Relaxed structures: Mg5Co9P7

A uniaxial stress strained Mg5Co9P7 along [0001]. Positive strain is tensile. Indices refer to the conventional cell of the ordered crystal (P-6). The atoms and the rest of the lattice relaxed, so that the only stress is the imposed one.

Mg5Co9P7 (P-6), -2% uniaxial strain along [0001], relaxed in PBEsol (VASP):
{"group": "P-6", "cell": {"a": 9.15, "c": 3.499}, "sites": [["Co", "3j", 0.4471, 0.3903, 0], ["Co", "3k", 0.0668, 0.4315, 0.5], ["Co", "3k", 0.2912, 0.1675, 0.5], ["Mg", "1c", "1/3", "2/3", 0], ["Mg", "1f", "2/3", "1/3", 0.5], ["Mg", "3j", 0.1075, 0.2278, 0], ["P", "1b", 0, 0, 0.5], ["P", "3j", 0.416, 0.1272, 0], ["P", "3k", 0.1135, 0.6864, 0.5]]}

Mg5Co9P7 (P-6), -1% uniaxial strain along [0001], relaxed in PBEsol (VASP):
{"group": "P-6", "cell": {"a": 9.12, "c": 3.535}, "sites": [["Co", "3j", 0.2774, 0.2197, 0], ["Co", "3k", 0.165, 0.7903, 0.5], ["Co", "3k", 0.3994, 0.0978, 0.5], ["Mg", "1b", 0, 0, 0.5], ["Mg", "1e", "2/3", "1/3", 0], ["Mg", "3j", 0.1058, 0.5471, 0], ["P", "1d", "1/3", "2/3", 0.5], ["P", "3j", 0.0453, 0.2511, 0], ["P", "3k", 0.4472, 0.3536, 0.5]]}

Mg5Co9P7 (P-6), -1% uniaxial strain along [0001], relaxed in PBE (CP2K):
{"group": "P-6", "cell": {"a": 9.271, "c": 3.58}, "sites": [["Co", "3j", 0.2745, 0.2174, 0], ["Co", "3k", 0.1639, 0.7916, 0.5], ["Co", "3k", 0.4017, 0.0987, 0.5], ["Mg", "1b", 0, 0, 0.5], ["Mg", "1e", "2/3", "1/3", 0], ["Mg", "3j", 0.1044, 0.5461, 0], ["P", "1d", "1/3", "2/3", 0.5], ["P", "3j", 0.045, 0.2506, 0], ["P", "3k", 0.4458, 0.3516, 0.5]]}

Mg5Co9P7 (P-6), +1% uniaxial strain along [0001], relaxed in PBEsol (VASP):
{"group": "P-6", "cell": {"a": 9.065, "c": 3.607}, "sites": [["Co", "3j", 0.4468, 0.3924, 0], ["Co", "3k", 0.0646, 0.4306, 0.5], ["Co", "3k", 0.2933, 0.1699, 0.5], ["Mg", "1c", "1/3", "2/3", 0], ["Mg", "1f", "2/3", "1/3", 0.5], ["Mg", "3j", 0.1091, 0.227, 0], ["P", "1b", 0, 0, 0.5], ["P", "3j", 0.4148, 0.1285, 0], ["P", "3k", 0.1146, 0.6878, 0.5]]}

Mg5Co9P7 (P-6), +1% uniaxial strain along [0001], relaxed in PBE (CP2K):
{"group": "P-6", "cell": {"a": 9.214, "c": 3.652}, "sites": [["Co", "3j", 0.2761, 0.2175, 0], ["Co", "3k", 0.162, 0.7914, 0.5], ["Co", "3k", 0.4004, 0.0982, 0.5], ["Mg", "1b", 0, 0, 0.5], ["Mg", "1e", "2/3", "1/3", 0], ["Mg", "3j", 0.1064, 0.5488, 0], ["P", "1d", "1/3", "2/3", 0.5], ["P", "3j", 0.0467, 0.2517, 0], ["P", "3k", 0.4466, 0.3526, 0.5]]}

Mg5Co9P7 (P-6), +2% uniaxial strain along [0001], relaxed in PBEsol (VASP):
{"group": "P-6", "cell": {"a": 9.037, "c": 3.642}, "sites": [["Co", "3j", 0.2798, 0.22, 0], ["Co", "3k", 0.1626, 0.79, 0.5], ["Co", "3k", 0.3972, 0.0971, 0.5], ["Mg", "1b", 0, 0, 0.5], ["Mg", "1e", "2/3", "1/3", 0], ["Mg", "3j", 0.1066, 0.5495, 0], ["P", "1d", "1/3", "2/3", 0.5], ["P", "3j", 0.048, 0.2522, 0], ["P", "3k", 0.4483, 0.355, 0.5]]}

Mg5Co9P7 (P-6), +2% uniaxial strain along [0001], relaxed in PBE (CP2K):
{"group": "P-6", "cell": {"a": 9.188, "c": 3.688}, "sites": [["Co", "3j", 0.2769, 0.2175, 0], ["Co", "3k", 0.1611, 0.7912, 0.5], ["Co", "3k", 0.3998, 0.098, 0.5], ["Mg", "1b", 0, 0, 0.5], ["Mg", "1e", "2/3", "1/3", 0], ["Mg", "3j", 0.107, 0.5497, 0], ["P", "1d", "1/3", "2/3", 0.5], ["P", "3j", 0.0477, 0.252, 0], ["P", "3k", 0.447, 0.3531, 0.5]]}

Mg5Co9P7 (P-6), +2% uniaxial strain along [0001], other dimensions held, relaxed in PBEsol (VASP):
{"group": "P-6", "cell": {"a": 9.09, "c": 3.642}, "sites": [["Co", "3j", 0.2791, 0.2196, 0], ["Co", "3k", 0.1628, 0.7903, 0.5], ["Co", "3k", 0.3977, 0.0972, 0.5], ["Mg", "1b", 0, 0, 0.5], ["Mg", "1e", "2/3", "1/3", 0], ["Mg", "3j", 0.1064, 0.5493, 0], ["P", "1d", "1/3", "2/3", 0.5], ["P", "3j", 0.0476, 0.2523, 0], ["P", "3k", 0.4474, 0.3542, 0.5]]}

Mg5Co9P7 (P-6), +2% uniaxial strain along [0001], other dimensions held, relaxed in PBE (CP2K):
{"group": "P-6", "cell": {"a": 9.246, "c": 3.688}, "sites": [["Co", "3j", 0.2761, 0.2171, 0], ["Co", "3k", 0.1611, 0.7917, 0.5], ["Co", "3k", 0.4004, 0.0982, 0.5], ["Mg", "1b", 0, 0, 0.5], ["Mg", "1e", "2/3", "1/3", 0], ["Mg", "3j", 0.1064, 0.5492, 0], ["P", "1d", "1/3", "2/3", 0.5], ["P", "3j", 0.0473, 0.252, 0], ["P", "3k", 0.446, 0.3522, 0.5]]}
